Computed properties of CdCrRh2 (P4/mmm)

This crystal was derived from MgCrRh2 (P4/mmm) by replacing Mg by Cd.

Method
We optimised the atoms and lattice with plane-wave r2SCAN in our DFT code, keeping the symmetry. For comparison we relaxed it with the hybrid HSE06 (our DFT code), PBEsol (our DFT code) and the machine-learned potential PET-OMat-S.

Computing times, on virtual CPUs of a shared AMD EPYC server
Method | k-points | One run
r2SCAN (our DFT code) | 13×13×6 | 54 s on 1 CPU
r2SCAN (VASP) | 13×13×6 | not given
PBEsol (our DFT code) | 13×13×6 | 29 s on 1 CPU
r2SCAN+SOC (VASP) | 13×13×6 | not given
r2SCAN-L (VASP) | 13×13×6 | not given
HSE06 (our DFT code) | 11×11×5 | 30 s on 4 CPUs
PET-OMat-S | n/a | under 1 s on 1 CPU
PBEsol+DMFT (w2dynamics) | 22×22×8 | not given
One run is the wall time to compute the 4-atom cell from scratch, at fixed geometry with those k-points, plus any analysis of its bands, orbitals and charges, which differs between methods. DMFT's k-points and times are for primitive cells, which can have fewer atoms, and one run covers its bands and all the iterations of its loop.

The cell's proportions changed by 25% as it relaxed. The properties listed below are for a state with no moment on Cr. The Fermi velocity is from interpolated bands, which at times puts it 10 to 20% too low. HSE06 tends to make a metal's bands too wide and its moments too large, so a GGA is often nearer to measurement. The density of states is a broadened average over interpolated bands, and can be 20% or more from the value at the Fermi level itself. A review of the runs doubts the bulk modulus, shear modulus, volume per atom, density of states and formation energy from r2SCAN (our DFT code), r2SCAN+SOC (VASP) and HSE06 (our DFT code), as a missing or small moment may come from starting with too little spin, or none.

Structure
The crystal is tetragonal (P4/mmm). Its primitive cell in POSCAR format:
CdCrRh2
1.0
2.7819 0 0
0 2.7819 0
0 0 7.4415
Cd Cr Rh
1 1 2
Direct
0 0 0
0 0 0.5
0.5 0.5 0.284
0.5 0.5 0.716

Properties
Property | r2SCAN | HSE06 | PBEsol | PET-OMat-S
Formation energy (eV/atom) | −0.034 | 0.165 | −0.097 | −0.087
Volume per atom (Å³) | 14.40 | 14.23 | 14.14 | 14.98
Bulk modulus (GPa) | 196 | 200 | 206 | 111
Density of states at E_F (states/eV per atom) | 0.82 | 0.57 | 0.83 | n/a
Shear modulus (GPa) | 90 | 94 | 95 | 45
Debye temperature from elasticity (K) | 396 | 404 | 407 | 283
Highest phonon at Γ (cm⁻¹) | n/a | 310 | 299 | 271
Mean Fermi velocity (10⁵ m/s) | 4.2 | 5.6 | 4.1 | n/a

It has no band gap in r2SCAN, and the states at the Fermi level are mainly Cr d and Rh d. It has none in HSE06 either. LDA in the program VASP has no result, as it relaxes the parent to another structure. Dynamical mean-field theory (PBEsol+DMFT in w2dynamics; U = 4.5 eV and J = 0.7 eV on Cr d; U = 4.5 eV and J = 0.67 eV on Rh d) describes the paramagnet at 600 K. Such results depend on U and J. The paramagnet is a metal whose quasiparticles are damped, so its mass enhancement is rough. It has a mass enhancement of 1.7 and unscreened d moments of up to 1.0 μB.

Stability
At 0 K, PBEsol finds no imaginary vibration at the zone centre, though PET-OMat-S finds it unstable, with imaginary vibration in a supercell of 64 atoms (down to 39i cm⁻¹).